Relaxed structures: BeCdZn2Te4

In BeCdZn2Te4, every Te atom was replaced by O, S or Se. Each began in the structure of BeCdZn2Te4, and the atoms and the lattice relaxed within its symmetry.

BeCdZn2Te4 (R3m), relaxed in PBEsol+U (VASP):
{"group": "R3m", "cell": {"a": 4.262, "c": 42.242}, "sites": [["Be", "3a", 0, 0, 0.1252], ["Cd", "3a", 0, 0, 0.6268], ["Te", "3a", 0, 0, 0.1826], ["Te", "3a", 0, 0, 0.4417], ["Te", "3a", 0, 0, 0.6925], ["Te", "3a", 0, 0, 0.9313], ["Zn", "3a", 0, 0, 0.3799], ["Zn", "3a", 0, 0, 0.87]]}

BeCdZn2O4 (R3m), unstable to distortion according to a learned potential, relaxed in PBEsol (our DFT code):
{"group": "R3m", "cell": {"a": 3.127, "c": 32.278}, "sites": [["Be", "3a", 0, 0, 0.8723], ["Cd", "3a", 0, 0, 0.3719], ["O", "3a", 0, 0, 0.0743], ["O", "3a", 0, 0, 0.3053], ["O", "3a", 0, 0, 0.5545], ["O", "3a", 0, 0, 0.8236], ["Zn", "3a", 0, 0, 0.1333], ["Zn", "3a", 0, 0, 0.6146]]}

BeCdZn2O4 (R3m), unstable to distortion according to a learned potential, relaxed in PBEsol+U (VASP):
{"group": "R3m", "cell": {"a": 3.077, "c": 31.743}, "sites": [["Be", "3a", 0, 0, 0.1275], ["Cd", "3a", 0, 0, 0.6286], ["O", "3a", 0, 0, 0.1774], ["O", "3a", 0, 0, 0.4446], ["O", "3a", 0, 0, 0.6968], ["O", "3a", 0, 0, 0.924], ["Zn", "3a", 0, 0, 0.3853], ["Zn", "3a", 0, 0, 0.8659]]}

BeCdZn2S4 (R3m), relaxed in PBEsol+U (VASP):
{"group": "R3m", "cell": {"a": 3.733, "c": 37.35}, "sites": [["Be", "3a", 0, 0, 0.8743], ["Cd", "3a", 0, 0, 0.3726], ["S", "3a", 0, 0, 0.071], ["S", "3a", 0, 0, 0.306], ["S", "3a", 0, 0, 0.5574], ["S", "3a", 0, 0, 0.8187], ["Zn", "3a", 0, 0, 0.1314], ["Zn", "3a", 0, 0, 0.6185]]}

BeCdZn2Se4 (R3m), relaxed in PBEsol (our DFT code):
{"group": "R3m", "cell": {"a": 3.96, "c": 39.428}, "sites": [["Be", "3a", 0, 0, 0.1254], ["Cd", "3a", 0, 0, 0.6269], ["Se", "3a", 0, 0, 0.1814], ["Se", "3a", 0, 0, 0.4428], ["Se", "3a", 0, 0, 0.6928], ["Se", "3a", 0, 0, 0.9305], ["Zn", "3a", 0, 0, 0.381], ["Zn", "3a", 0, 0, 0.8692]]}

BeCdZn2Se4 (R3m), relaxed in PBEsol+U (VASP):
{"group": "R3m", "cell": {"a": 3.938, "c": 39.259}, "sites": [["Be", "3a", 0, 0, 0.8746], ["Cd", "3a", 0, 0, 0.3729], ["Se", "3a", 0, 0, 0.0701], ["Se", "3a", 0, 0, 0.3066], ["Se", "3a", 0, 0, 0.5577], ["Se", "3a", 0, 0, 0.8182], ["Zn", "3a", 0, 0, 0.1309], ["Zn", "3a", 0, 0, 0.6191]]}
